Relaxed structures: MgCdSi2P4

In MgCdSi2P4, a fraction x of the P atoms was replaced by Sb. Every composition used one cell of 8 atoms with 4 of these sites, and the atoms and the lattice relaxed.

MgCdSi2P4 (I-4), relaxed in PBEsol+D3(BJ) (VASP):
{"group": "I-4", "cell": {"a": 5.636, "c": 10.209}, "sites": [["Cd", "2d", 0, 0.5, 0.75], ["Mg", "2a", 0, 0, 0], ["P", "8g", 0.2081, 0.2524, 0.3767], ["Si", "2b", 0, 0, 0.5], ["Si", "2c", 0, 0.5, 0.25]]}

MgCdSi2SbP3 (P1), relaxed in PBEsol (our DFT code):
8
Lattice="-2.8669 -2.8603 5.272 2.8818 3.0278 5.3719 -2.9068 2.8852 -5.2803" pbc="T T T"
P -1.5 1.721 -1.285
Mg -5.608 0.165 -0.188
Si -2.989 2.871 -0.008
P -4.149 1.506 1.362
Si -2.986 0.138 2.731
Cd 0.092 2.882 2.82
P -1.497 1.255 4.043
Sb 1.287 1.615 6.65

MgCdSi2Sb2P2 (C2), relaxed in PBEsol (our DFT code):
{"group": "C2", "cell": {"a": 8.39, "b": 11.094, "c": 5.847, "beta": 133.16}, "sites": [["Cd", "2b", 0, 0.7711, 0.5], ["Mg", "2a", 0, 0.9678, 0], ["P", "4c", 0.1988, 0.3785, 0.448], ["Sb", "4c", 0.2435, 0.1252, 0.9768], ["Si", "2a", 0, 0.4901, 0], ["Si", "2b", 0, 0.2636, 0.5]]}

MgCdSi2Sb2P2 (C2), relaxed in PBEsol+D3(BJ) (VASP):
{"group": "C2", "cell": {"a": 8.3, "b": 10.933, "c": 5.784, "beta": 132.86}, "sites": [["Cd", "2b", 0, 0.7727, 0.5], ["Mg", "2a", 0, 0.9633, 0], ["P", "4c", 0.1984, 0.3796, 0.4477], ["Sb", "4c", 0.2416, 0.1251, 0.9795], ["Si", "2a", 0, 0.4912, 0], ["Si", "2b", 0, 0.2633, 0.5]]}

MgCdSi2Sb2P2 (C2), relaxed in r2SCAN+rVV10 (VASP):
{"group": "C2", "cell": {"a": 8.447, "b": 11.108, "c": 5.875, "beta": 133.46}, "sites": [["Cd", "2b", 0, 0.7695, 0.5], ["Mg", "2a", 0, 0.971, 0], ["P", "4c", 0.1982, 0.3785, 0.4493], ["Sb", "4c", 0.2434, 0.1244, 0.9738], ["Si", "2a", 0, 0.4888, 0], ["Si", "2b", 0, 0.2648, 0.5]]}

MgCdSi2Sb3P (P1), relaxed in PBEsol (our DFT code):
8
Lattice="-3.1221 -2.9834 5.6784 3.1398 3.1421 5.7758 -3.111 2.9544 -5.6878" pbc="T T T"
Sb -1.566 1.615 -1.399
Si -3.209 2.912 0.1
Mg -6.058 0.109 0.162
P -4.414 1.54 1.454
Si -3.228 0.128 2.786
Cd 0.128 2.978 2.787
Sb -1.598 1.421 4.307
Sb 1.329 1.642 7.132

MgCdSi2Sb4 (I-4), relaxed in r2SCAN (our DFT code):
{"group": "I-4", "cell": {"a": 6.365, "c": 11.952}, "sites": [["Cd", "2d", 0, 0.5, 0.75], ["Mg", "2a", 0, 0, 0], ["Sb", "8g", 0.22, 0.2513, 0.3759], ["Si", "2b", 0, 0, 0.5], ["Si", "2c", 0, 0.5, 0.25]]}

MgCdSi2Sb4 (I-4), relaxed in PBEsol+D3(BJ) (VASP):
{"group": "I-4", "cell": {"a": 6.273, "c": 11.757}, "sites": [["Cd", "2d", 0, 0.5, 0.75], ["Mg", "2a", 0, 0, 0], ["Sb", "8g", 0.2229, 0.2506, 0.3756], ["Si", "2b", 0, 0, 0.5], ["Si", "2c", 0, 0.5, 0.25]]}

MgCdSi2Sb4 (I-4), relaxed in r2SCAN+rVV10 (VASP):
{"group": "I-4", "cell": {"a": 6.349, "c": 11.92}, "sites": [["Cd", "2d", 0, 0.5, 0.75], ["Mg", "2a", 0, 0, 0], ["Sb", "8g", 0.2211, 0.2513, 0.3759], ["Si", "2b", 0, 0, 0.5], ["Si", "2c", 0, 0.5, 0.25]]}
